Relaxed structures: YAuSn

The outermost plane of Sn on both faces of a (10-10) film of YAuSn was replaced by Al, Ga or Ge. The film has 12 atoms in its cell. They relaxed, at the in-plane lattice that an earlier step gave it.

A (10-10) film of YAuSn, about 8 Å thick, relaxed in PBE (VASP):
12
Lattice="4.7051 0 0 0 7.4649 0 0 0 19.7946" pbc="T T F"
Sn 0 3.805 6.373
Au 0 6.609 6.568
Y 2.353 2.049 7.78
Y 2.353 5.546 7.917
Sn 0 0.358 9.105
Au 0 3.396 9.227
Au 2.353 7.129 10.567
Sn 2.353 4.09 10.689
Y 0 1.814 11.878
Y 0 5.782 12.015
Au 2.353 2.877 13.226
Sn 2.353 0.073 13.421

A (10-10) film of YAuSn, about 8 Å thick, with Al for the outermost Sn, relaxed in PBE (VASP):
12
Lattice="4.7051 0 0 0 7.4649 0 0 0 20.0394" pbc="T T F"
Au 0 6.172 6.434
Al 0 3.708 6.763
Y 2.353 5.61 8.14
Y 2.353 2.175 8.32
Sn 0 0.331 8.938
Au 0 3.768 9.414
Au 2.353 0.036 10.625
Sn 2.353 4.063 11.101
Y 0 5.907 11.72
Y 0 1.877 11.9
Al 2.353 7.441 13.277
Au 2.353 2.439 13.606

A (10-10) film of YAuSn, about 8 Å thick, with Ga for the outermost Sn, relaxed in PBE (VASP):
12
Lattice="4.7051 0 0 0 7.4649 0 0 0 20.0394" pbc="T T F"
Au 0 6.169 6.441
Ga 0 3.638 6.724
Y 2.353 5.619 8.136
Y 2.353 2.205 8.316
Sn 0 0.344 8.924
Au 0 3.788 9.455
Au 2.353 0.056 10.585
Sn 2.353 4.076 11.115
Y 0 5.938 11.724
Y 0 1.887 11.903
Ga 2.353 7.371 13.315
Au 2.353 2.436 13.598

A (10-10) film of YAuSn, about 8 Å thick, with Ge for the outermost Sn, relaxed in PBE (VASP):
12
Lattice="4.7051 0 0 0 7.4649 0 0 0 20.0394" pbc="T T F"
Au 0 6.438 6.674
Ge 0 3.814 6.8
Y 2.353 2.145 7.88
Y 2.353 5.509 8.06
Sn 0 0.402 9.125
Au 0 3.455 9.449
Au 2.353 7.188 10.59
Sn 2.353 4.134 10.914
Y 0 1.776 11.979
Y 0 5.877 12.159
Ge 2.353 0.082 13.239
Au 2.353 2.706 13.366
